Relaxed structures: F

In pure F, every F atom was replaced by Cl or Br. Each began in the structure of F, and the atoms and the lattice relaxed within its symmetry.

F (P21/c), relaxed in rVV10 (our DFT code) (doubtful):
{"group": "P2_1/c", "cell": {"a": 3.65, "b": 3.152, "c": 5.646, "beta": 120.28}, "sites": [["F", "4e", 0.1981, 0.5884, 0.6046]]}

F (P21/c), relaxed in LDA (GPAW):
{"group": "P2_1/c", "cell": {"a": 3.363, "b": 2.903, "c": 5.37, "beta": 119.57}, "sites": [["F", "4e", 0.2037, 0.5982, 0.6079]]}

F (P21/c), relaxed in HSE06+D3(BJ) (our DFT code):
{"group": "P2_1/c", "cell": {"a": 4.125, "b": 3.449, "c": 5.971, "beta": 119.25}, "sites": [["F", "4e", 0.177, 0.5463, 0.5943]]}

F (P21/c), relaxed in optB88-vdW (SIESTA):
{"group": "P2_1/c", "cell": {"a": 3.579, "b": 3.111, "c": 5.502, "beta": 119.52}, "sites": [["F", "4e", 0.2, 0.5941, 0.606]]}

Cl (P21/c), relaxed in LDA (GPAW):
{"group": "P2_1/c", "cell": {"a": 3.69, "b": 3.678, "c": 7.587, "beta": 117.39}, "sites": [["Cl", "4e", 0.225, 0.6403, 0.6151]]}

Cl (P21/c), relaxed in r2SCAN+D3(BJ) (VASP):
{"group": "P2_1/c", "cell": {"a": 3.873, "b": 3.984, "c": 7.856, "beta": 116.65}, "sites": [["Cl", "4e", 0.207, 0.6237, 0.6088]]}

Cl (P21/c), relaxed in HSE06+D3(BJ) (our DFT code) (doubtful: it relaxed to a cell whose proportions differ from the given one's by over 8%):
{"group": "P2_1/c", "cell": {"a": 3.984, "b": 4.332, "c": 7.656, "beta": 117.87}, "sites": [["Cl", "4e", 0.1988, 0.6266, 0.6061]]}

Cl (P21/c), relaxed in optB88-vdW (SIESTA):
{"group": "P2_1/c", "cell": {"a": 3.845, "b": 4.033, "c": 7.544, "beta": 117.4}, "sites": [["Cl", "4e", 0.2191, 0.6416, 0.6142]]}

Br (P21/c), unstable to distortion according to a learned potential, relaxed in rVV10 (our DFT code):
{"group": "P2_1/c", "cell": {"a": 4.122, "b": 4.152, "c": 8.22, "beta": 116.89}, "sites": [["Br", "4e", 0.2364, 0.6596, 0.621]]}

Br (P21/c), unstable to distortion according to a learned potential, relaxed in LDA (GPAW):
{"group": "P2_1/c", "cell": {"a": 3.986, "b": 3.906, "c": 8.07, "beta": 116.75}, "sites": [["Br", "4e", 0.2404, 0.6663, 0.6222]]}

Br (P21/c), unstable to distortion according to a learned potential, relaxed in HSE06+D3(BJ) (VASP):
{"group": "P2_1/c", "cell": {"a": 4.128, "b": 4.285, "c": 8.174, "beta": 117.41}, "sites": [["Br", "4e", 0.2243, 0.645, 0.616]]}

Br (P21/c), unstable to distortion according to a learned potential, relaxed in optB88-vdW (SIESTA):
{"group": "P2_1/c", "cell": {"a": 4.106, "b": 4.208, "c": 8.152, "beta": 116.75}, "sites": [["Br", "4e", 0.2371, 0.6628, 0.6218]]}
